Computed properties of BaPbSi (R3)

This crystal was modelled from BaSnSi (R3; itself made from BaSi2 by substitution) by replacing Sn by Pb.

GPAW relaxed the cell in PBE, with GPAW's PBE PAW data sets, plane waves to 550 eV, Gaussian smearing of 0.1 eV. That geometry also served for the hybrid HSE06 (VASP) and r2SCAN+D3(BJ) (VASP). A copy was also relaxed with the machine-learned potential PET-OMAD-S.

Computing times, on virtual CPUs of a shared server
Method | k-points | One run
PBE (GPAW) | 5×5×5 | 4.2 min on 8 CPUs
r2SCAN+D3(BJ) (VASP) | 5×5×5 | not given
HSE06 (VASP) | 3×3×3 | not given
PET-OMAD-S | n/a | under 1 s on 1 CPU
One run is the wall time to compute the 12-atom cell from scratch, at fixed geometry with those k-points, plus any analysis of its bands, orbitals and charges, which differs between methods.

The HSE06 k-mesh misses a band edge, which was reached by a step of 0.26 eV along the PBE bands. Spin-orbit coupling is left out of the properties listed below, though the crystal holds Pb.

The crystal is trigonal, R3 (No. 146, hexagonal axes), with a = 10.363 Å, c = 13.008 Å. Its sites are Si 9b (0.4841, 0.0776, 0.2351), 3a (0, 0, 0.9344); Pb 9b (0.0157, 0.4270, 0.0301), 3a (0, 0, 0.3110); Ba 3a (0, 0, 0.5839), 9b (0.2702, 0.2369, 0.1250).

At 0 K, PET-OMAD-S finds no imaginary vibration at the zone centre.

Property | Method and value
Band gap (eV) | PBE gives 0.08, HSE06 gives 0.32, r2SCAN+D3(BJ) gives 0.23
Formation energy (eV/atom) | PBE gives −0.301, PET-OMAD-S gives −0.308
Volume per atom (Å³) | PBE gives 33.60, PET-OMAD-S gives 32.18
Bulk modulus (GPa) | PET-OMAD-S gives 32